Relaxed structures: Mg2TiGeO6

One point defect at a time was put into Mg2TiGeO6: O vacancy (site 1 of 2); Ge-on-Mg antisite (site 1 of 2); O interstitial. The perfect cell has 40 atoms. Its lattice was held, and the atoms relaxed.

A neutral O vacancy (site 1 of 2) in Mg2TiGeO6 (R3), 40-atom cell, relaxed in PBE (VASP):
39
Lattice="0 5.8459 4.6402 -5.0627 2.9229 -4.6402 -5.0627 -2.9229 4.6402" pbc="T T T"
Ti -5.098 2.93 -2.563
O -4.365 1.512 -1.224
O -4.161 4.231 -1.236
O -6.529 2.999 -1.132
Mg -2.545 1.448 -0.304
Mg -7.572 1.452 -0.318
Mg -5.021 5.849 -0.337
Mg -5.052 2.925 0.315
O -3.489 0.06 1.011
O -3.216 2.912 1.108
O -8.306 2.869 1.159
O -5.899 4.586 1.214
O -3.552 5.798 1.232
O -5.751 7.206 1.238
O -8.393 0.227 1.26
O -1.123 1.331 1.304
O -6.023 1.416 1.321
Ti -5.004 -0.084 1.943
Ti -2.543 4.346 1.983
Ti -7.595 4.38 2.014
Ge -7.543 1.417 2.603
Ge -5.045 5.852 2.561
Ge -2.616 1.449 2.83
O -4.355 -1.357 3.408
O -6.935 2.986 3.413
O -1.795 3.044 3.421
O -4.093 4.437 3.356
O -9.129 4.529 3.434
O -6.695 5.669 3.433
O -1.632 5.707 3.422
O -6.51 0.144 3.48
Mg -5.141 3.034 4.365
Mg -2.486 4.362 4.88
Mg -7.65 4.419 4.95
Mg -5.151 -0.117 5.06
O -5.848 1.645 5.846
O -3.565 2.853 5.836
O -5.827 4.261 5.863
Ge -5.072 2.909 7.225

A neutral O interstitial in Mg2TiGeO6 (R3), 40-atom cell, relaxed in PBE (VASP):
41
Lattice="0 5.8459 4.6402 -5.0627 2.9229 -4.6402 -5.0627 -2.9229 4.6402" pbc="T T T"
Ti -5.055 2.942 -2.624
O -4.387 1.553 -1.235
O -6.617 3.079 -1.229
O -4.186 4.22 -1.216
Mg -7.579 1.487 -0.358
Mg -2.534 1.553 -0.369
Mg -5.032 5.876 -0.359
Mg -5.067 2.968 0.277
O -8.402 0.186 1.227
O -3.333 0.252 1.184
O -6.059 1.422 1.197
O -1.002 1.425 1.214
O -3.215 2.866 1.182
O -3.523 5.819 1.217
O -5.733 7.23 1.203
O -8.275 2.775 1.266
O -5.838 4.605 1.27
Ti -5.036 0.067 1.994
Ti -2.503 4.408 1.979
Ti -7.565 4.408 2.075
Ge -7.615 1.483 2.539
Ge -2.491 1.504 2.524
Ge -5.03 5.862 2.573
O -4.182 1.31 3.31
O -1.772 3.043 3.323
O -6.602 0.187 3.402
O -6.942 3.013 3.408
O -4.037 4.521 3.412
O -9.155 4.561 3.395
O -1.683 5.746 3.429
O -4.42 -1.317 3.5
O -6.636 5.661 3.505
Mg -5.1 2.95 4.185
Mg -2.47 4.5 4.86
Mg -5.024 0.063 4.955
Mg -7.551 4.416 4.966
O -3.414 2.327 5.203
O -5.851 1.73 5.87
O -5.697 4.272 5.884
O -3.312 3.302 6.308
Ge -5.112 3.026 7.298
